Relaxed structures: LiO

Biaxial strain was applied to LiO in the (11-20) plane. Positive strain is tensile. The atoms and the rest of the lattice relaxed, so that the only stress is the imposed one.

LiO (P63/mmc), relaxed in AM05 (Quantum ESPRESSO):
{"group": "P6_3/mmc", "cell": {"a": 3.146, "c": 7.628}, "sites": [["Li", "2a", 0, 0, 0], ["Li", "2c", "1/3", "2/3", 0.25], ["O", "4f", "1/3", "2/3", 0.6497]]}

LiO (P63/mmc), -3% biaxial strain in the (11-20) plane, relaxed in PBEsol (VASP):
{"group": "Cmcm", "cell": {"a": 3.168, "b": 5.251, "c": 7.332}, "sites": [["Li", "4a", 0, 0, 0], ["Li", "4c", 0, 0.3314, 0.75], ["O", "8f", 0, 0.3313, 0.146]]}

LiO (P63/mmc), -3% biaxial strain in the (11-20) plane, relaxed in AM05 (Quantum ESPRESSO):
{"group": "Cmcm", "cell": {"a": 3.186, "b": 5.285, "c": 7.398}, "sites": [["Li", "4a", 0, 0, 0], ["Li", "4c", 0, 0.3326, 0.75], ["O", "8f", 0, 0.3304, 0.147]]}

LiO (P63/mmc), -1.5% biaxial strain in the (11-20) plane, relaxed in PBEsol (VASP):
{"group": "Cmcm", "cell": {"a": 3.146, "b": 5.332, "c": 7.445}, "sites": [["Li", "4a", 0, 0, 0], ["Li", "4c", 0, 0.3329, 0.75], ["O", "8f", 0, 0.3318, 0.1474]]}

LiO (P63/mmc), -1.5% biaxial strain in the (11-20) plane, relaxed in AM05 (Quantum ESPRESSO):
{"group": "Cmcm", "cell": {"a": 3.165, "b": 5.367, "c": 7.513}, "sites": [["Li", "4a", 0, 0, 0], ["Li", "4c", 0, 0.3336, 0.75], ["O", "8f", 0, 0.3312, 0.1483]]}

LiO (P63/mmc), +1.5% biaxial strain in the (11-20) plane, relaxed in PBEsol (VASP):
{"group": "Cmcm", "cell": {"a": 3.106, "b": 5.494, "c": 7.672}, "sites": [["Li", "4a", 0, 0, 0], ["Li", "4c", 0, 0.3324, 0.25], ["O", "8f", 0, 0.3363, 0.65]]}

LiO (P63/mmc), +1.5% biaxial strain in the (11-20) plane, relaxed in AM05 (Quantum ESPRESSO):
{"group": "Cmcm", "cell": {"a": 3.126, "b": 5.53, "c": 7.742}, "sites": [["Li", "4a", 0, 0, 0], ["Li", "4c", 0, 0.3314, 0.25], ["O", "8f", 0, 0.3371, 0.651]]}

LiO (P63/mmc), +3% biaxial strain in the (11-20) plane, relaxed in PBEsol (VASP):
{"group": "Cmcm", "cell": {"a": 3.085, "b": 5.575, "c": 7.785}, "sites": [["Li", "4a", 0, 0, 0], ["Li", "4c", 0, 0.3289, 0.25], ["O", "8f", 0, 0.3419, 0.6514]]}

LiO (P63/mmc), +3% biaxial strain in the (11-20) plane, relaxed in AM05 (Quantum ESPRESSO):
{"group": "Cmcm", "cell": {"a": 3.107, "b": 5.612, "c": 7.856}, "sites": [["Li", "4a", 0, 0, 0], ["Li", "4c", 0, 0.3269, 0.25], ["O", "8f", 0, 0.3436, 0.6523]]}

LiO (P63/mmc), +3% biaxial strain in the (11-20) plane, other dimensions held, relaxed in PBEsol (VASP):
{"group": "Cmcm", "cell": {"a": 3.125, "b": 5.575, "c": 7.785}, "sites": [["Li", "4a", 0, 0, 0], ["Li", "4c", 0, 0.3304, 0.25], ["O", "8f", 0, 0.339, 0.6514]]}

LiO (P63/mmc), +3% biaxial strain in the (11-20) plane, other dimensions held, relaxed in AM05 (Quantum ESPRESSO):
{"group": "Cmcm", "cell": {"a": 3.146, "b": 5.612, "c": 7.856}, "sites": [["Li", "4a", 0, 0, 0], ["Li", "4c", 0, 0.3283, 0.25], ["O", "8f", 0, 0.341, 0.6523]]}
